Hg2AsF (P-6m2)

This crystal was modelled from Hg2AsCl (P3m1; itself made from CdSe by substitution) by replacing Cl by F.

Method
Structure relaxed by PBE in the program VASP. Relaxed separately: the machine-learned potential PET-MAD-S 1.6.

Computing times, on virtual CPUs of a shared server
Method | k-points | One run
PBE (VASP) | 9×9×5 | 41 s on 1 CPU
PET-MAD-S 1.6 | n/a | under 1 s on 1 CPU
One run is the wall time to compute the 4-atom cell from scratch, at fixed geometry with those k-points, plus any analysis of its bands, orbitals and charges, which differs between methods.

The cell's proportions changed by 36% as it relaxed. A machine-learned potential finds that this structure, once disturbed, distorts and gains at least 6 meV per atom. The density of states is a broadened average over interpolated bands, and can be 20% or more from the value at the Fermi level itself. In a related crystal, the mean Fermi velocity still moved on a denser k-mesh. The Fermi velocity is from interpolated bands, which at times puts it 10 to 20% too low.

Structure
The crystal is hexagonal, P-6m2 (No. 187), with a = 4.591 Å, c = 5.398 Å. Its sites are F 1e (2/3, 1/3, 0); As 1b (0, 0, 1/2); Hg 1a (0, 0, 0), 1f (2/3, 1/3, 1/2).

Properties
Method | Formation energy (eV/atom) | Volume per atom (Å³) | Density of states at E_F (states/eV per atom) | Mean Fermi velocity (10⁵ m/s)
PBE | −0.495 | 24.64 | 0.24 | 6.4
PET-MAD-S 1.6 | −0.542 | 23.37 | n/a | n/a

It has no band gap in PBE.

Stability
At 0 K, PET-MAD-S 1.6 finds it unstable, with imaginary vibration at the zone centre (down to 44i cm⁻¹).